Trigonal TaVC from first principles

This crystal was modelled from TaNbC (P31m; itself made from Ta2N by substitution) by replacing Nb by V.

Method
Structure relaxed by r2SCAN in our DFT code. Relaxed separately: the hybrid HSE06 (our DFT code).

Computing times, on virtual CPUs of a shared AMD EPYC server
Method | k-points | One run
r2SCAN (our DFT code) | 7×7×6 | 62 s on 1 CPU
r2SCAN+SOC (our DFT code) | 7×7×6 | 1.8 min on 1 CPU
HSE06 (our DFT code) | 7×7×6 | 84 s on 4 CPUs
One run is the wall time to compute the 9-atom cell from scratch, at fixed geometry with those k-points, plus any analysis of its bands, orbitals and charges, which differs between methods.

The formation energy's elemental references include diamond-cubic C. The resistivity is only the part that phonons cause in a perfect, ordered crystal, by the Boltzmann equation with harmonic phonons and no thermal expansion. In tests, half of 74 compounds measured 1.1 to 2 times r2SCAN's value, or 1.2 to 2.1 times PBEsol's, in part from their defects. A quarter measured more, carbides often several times as much, and a few about a third less than was computed. Spin-orbit coupling is left out, and can matter with Ta: in tests with Ta, W, Re, Ir and Pt, leaving it out put the resistivity 4 to 36% low. The mean over directions is the inverse of the mean conductivity, and is near a polycrystal's value. HSE06 tends to make a metal's bands too wide and its moments too large, so a GGA is often nearer to measurement.

Structure
data_TaVC
_symmetry_space_group_name_H-M 'P31m'
_symmetry_Int_Tables_number 157
_cell_length_a 5.216
_cell_length_b 5.216
_cell_length_c 4.715
_cell_angle_alpha 90
_cell_angle_beta 90
_cell_angle_gamma 120
loop_
_atom_site_label
_atom_site_fract_x
_atom_site_fract_y
_atom_site_fract_z
C1 0.3333 0.6667 0.4765
C2 0 0 0.031
V1 0 0.6573 0.2491
Ta1 0 0.3363 0.7562

Properties
Property | Method and value
Formation energy (eV/atom) | r2SCAN gives −0.588, HSE06 gives −0.634
Volume per atom (Å³) | r2SCAN gives 12.34, HSE06 gives 12.19
Resistivity from phonons at 300 K (mean over directions), in μΩ cm | r2SCAN gives 35.2

It has no band gap in r2SCAN, and the states at the Fermi level are mainly V d and Ta d. It has none in HSE06 either. GAM in the program VASP disagrees on the formation energy, giving −0.152 eV/atom.

Stability
At 0 K, r2SCAN finds no imaginary vibration in a supercell of 108 atoms.